Ag2CuAl (Pmmm)

This crystal was derived from Pt2CuAl (Pmmm) by replacing Pt by Ag.

We optimised the atoms and lattice with plane-wave r2SCAN in our DFT code, keeping the symmetry. For comparison we relaxed it with the hybrid HSE06 (our DFT code).

Computing times, on virtual CPUs of a shared AMD EPYC server
Method | k-points | One run
r2SCAN (our DFT code) | 13×11×7 | 47 s on 1 CPU
TM (VASP) | 13×11×7 | not given
LAK (VASP) | 13×11×7 | not given
HSE06 (our DFT code) | 11×9×6 | 36 s on 4 CPUs
One run is the wall time to compute the 4-atom cell from scratch, at fixed geometry with those k-points, plus any analysis of its bands, orbitals and charges, which differs between methods.

The plasma energy is the unscreened one, from the bands' slopes on the Fermi surface, which was sampled on a fine grid of its own, and not on the k-mesh. It is not the plasmon's energy, which is shifted by transitions between bands. Among metals that have been measured, Drude fits to optical data mostly come within 10% of such values for simple and noble metals. They are up to about 40% lower for transition metals and their compounds, and lower still for strongly correlated ones. The mean over directions is a root mean square. The product ρλ of resistivity and mean free path follows from the Fermi surface alone, which was sampled on a fine grid of its own, and not on the k-mesh. It assumes one mean free path λ for all electrons, and gives neither ρ nor λ by itself. The smaller it is, the less resistivity a thin film's or wire's surfaces add. As a guide to real films it is rough: among metals that have been measured, fits to resistivity against thickness match it for some, and are larger for most, at times tenfold. The mean over directions is a harmonic one. HSE06 tends to make a metal's bands too wide and its moments too large, so a GGA is often nearer to measurement.

Orthorhombic, Pmmm (No. 47), with a = 2.909 Å, b = 3.686 Å, c = 5.667 Å
Al 1h (1/2, 1/2, 1/2)
Cu 1f (1/2, 1/2, 0)
Ag 2q (0, 0, 0.247)

Property | Method and value
Formation energy (eV/atom) | r2SCAN gives 0.018, HSE06 gives −0.018
Volume per atom (Å³) | r2SCAN gives 15.19, HSE06 gives 15.54
Drude plasma energy (mean over directions), in eV | r2SCAN gives 8.41
Resistivity times mean free path, ρλ (mean over directions), in 10⁻¹⁶ Ω m² | r2SCAN gives 8.80

It has no band gap in r2SCAN. It has none in HSE06 either.

At 0 K, PBEsol in our DFT code finds an imaginary vibration in a supercell of 160 atoms, which may only come from too few k-points, though PBEsol in the program GPAW finds no imaginary vibration at the zone centre.